Relaxed structures: HfTaSi

Superlattices of HfTaSi and HfNbSi were built with (001) interfaces. Each has n planes of Ta and then n of Nb, and n was varied. Indices refer to the conventional cell of the ordered crystal (Ima2). On the tetragonal axes of the simpler crystal in which Hf and Ta aren't told apart, (001) is of the type {100}. Each stands free: its atoms and lattice relaxed, so the two kinds of layer share one in-plane lattice. The two pure crystals are given unstrained, in the same structure.

Hf2TaNbSi2 (Pma2), 1 + 1 superlattice, relaxed in PBEsol:
{"group": "Pma2", "cell": {"a": 5.122, "b": 6.306, "c": 6.286}, "sites": [["Hf", "2c", 0.25, 0.1557, 0.004], ["Hf", "2c", 0.25, 0.3433, 0.5043], ["Nb", "2c", 0.25, 0.8352, 0.6858], ["Si", "2a", 0, 0, 0.3509], ["Si", "2b", 0, 0.5, 0.8508], ["Ta", "2c", 0.25, 0.6626, 0.1859]]}

Hf2TaNbSi2 (Pma2), 2 + 2 superlattice, relaxed in r2SCAN:
{"group": "Pma2", "cell": {"a": 5.145, "b": 6.348, "c": 12.653}, "sites": [["Hf", "2c", 0.25, 0.6562, 0.2477], ["Hf", "2c", 0.25, 0.6578, 0.7479], ["Hf", "2c", 0.25, 0.8426, 0.4978], ["Hf", "2c", 0.25, 0.8436, 0.9977], ["Nb", "2c", 0.25, 0.1648, 0.1567], ["Nb", "2c", 0.25, 0.3358, 0.4075], ["Si", "2a", 0, 0, 0.3244], ["Si", "2a", 0, 0, 0.825], ["Si", "2b", 0, 0.5, 0.0742], ["Si", "2b", 0, 0.5, 0.5752], ["Ta", "2c", 0.25, 0.1624, 0.6575], ["Ta", "2c", 0.25, 0.337, 0.9067]]}

Hf2TaNbSi2 (Pma2), 2 + 2 superlattice, relaxed in PBEsol:
{"group": "Pma2", "cell": {"a": 5.122, "b": 6.307, "c": 12.565}, "sites": [["Hf", "2c", 0.25, 0.6554, 0.2481], ["Hf", "2c", 0.25, 0.6572, 0.7479], ["Hf", "2c", 0.25, 0.8431, 0.4978], ["Hf", "2c", 0.25, 0.8442, 0.9982], ["Nb", "2c", 0.25, 0.165, 0.1567], ["Nb", "2c", 0.25, 0.3354, 0.4073], ["Si", "2a", 0, 0, 0.3241], ["Si", "2a", 0, 0, 0.825], ["Si", "2b", 0, 0.5, 0.0744], ["Si", "2b", 0, 0.5, 0.5747], ["Ta", "2c", 0.25, 0.1625, 0.6573], ["Ta", "2c", 0.25, 0.337, 0.9067]]}

HfNbSi (Ima2), relaxed in PBEsol:
{"group": "Ima2", "cell": {"a": 5.131, "b": 6.314, "c": 6.288}, "sites": [["Hf", "4b", 0.25, 0.6554, 0.4962], ["Nb", "4b", 0.25, 0.1646, 0.3144], ["Si", "4a", 0, 0, 0.6485]]}
